Computed properties of Fe3Co3Si2 (Pn-3m)

This crystal was built from Co3Si (Fm-3m) by replacing 50% of the Co by Fe in an ordered pattern.

The geometry is from PBEsol (VASP, 450 eV cutoff) under symmetry constraints. Values from the machine-learned potential PET-OMat-S follow a separate relaxation.

Computing times, on virtual CPUs of a shared AMD EPYC server
Method | k-points | One run
PBEsol (VASP) | 6×6×6 | not given
TPSS (VASP) | 6×6×6 | not given
PET-OMat-S | n/a | under 1 s on 1 CPU
PBEsol+DMFT (w2dynamics) | 8×8×8 | 18 min on 8 CPUs
One run is the wall time to compute the 16-atom cell from scratch, at fixed geometry with those k-points, plus any analysis of its bands, orbitals and charges, which differs between methods. DMFT's k-points and times are for primitive cells, which can have fewer atoms, and one run covers its bands and all the iterations of its loop.

The orbital moments come from the runs for the magnetic anisotropy, which add spin-orbit coupling to each method's collinear density on a finer k-mesh than the one listed (in the first method, 8×8×8), with the spins along a cube axis. The element is Co. Such a moment is a mean over its atoms, is positive along an atom's spin, and counts only what lies near the atom, in a way that differs between programs. In tests, PBEsol's were about right for Ni, but 25 to 40% below the measured ones for Fe and Co. The spins were started parallel, and another order may lie lower.

Method | Formation energy (eV/atom) | Spin moment per atom (μB) | Volume per atom (Å³) | Orbital moment of the most magnetic element (μB)
PBEsol | −0.312 | 0.96 | 10.42 | 0.061
PET-OMat-S | −0.249 | n/a | 10.90 | n/a

It has no band gap in PBEsol, and the states at the Fermi level are mainly Co d and Fe d. LDA in the program GPAW has no result, as it didn't converge within the allowed steps. Dynamical mean-field theory (PBEsol+DMFT in w2dynamics; U = 7.3 eV and J = 0.88 eV on Co d; U = 6.6 eV and J = 0.82 eV on Fe d) describes the paramagnet at 600 K. Such results depend on U and J. The paramagnet is a metal whose quasiparticles are damped, so its mass enhancement is rough. It has a mass enhancement of 2.7 and unscreened d moments of up to 1.0 μB.

The measured saturation moment per atom is 1.405 μB at 2 K (Fischer et al., 2016; on samples of about this composition whose sites are disordered; it includes the orbital moment), while PBEsol gives 0.96 μB. The measured lattice constant a is 5.64 Å at 295 K (Fischer et al., 2016; on samples of about this composition whose sites are disordered), while PBEsol gives 5.503 Å for the parent's cell size.

At 0 K, PBEsol finds no imaginary vibration at the zone centre. Its PBEsol energy of mixing from Co3Si and Fe3Si in the Fm-3m structure is +40 meV/atom.

The crystal is cubic, Pn-3m (No. 224, origin choice 1), with a = 5.503 Å. Its sites are Si 4c (1/4, 1/4, 3/4); Co 4b (1/4, 1/4, 1/4), 2a (0, 0, 0); Fe 6d (0, 0, 1/2).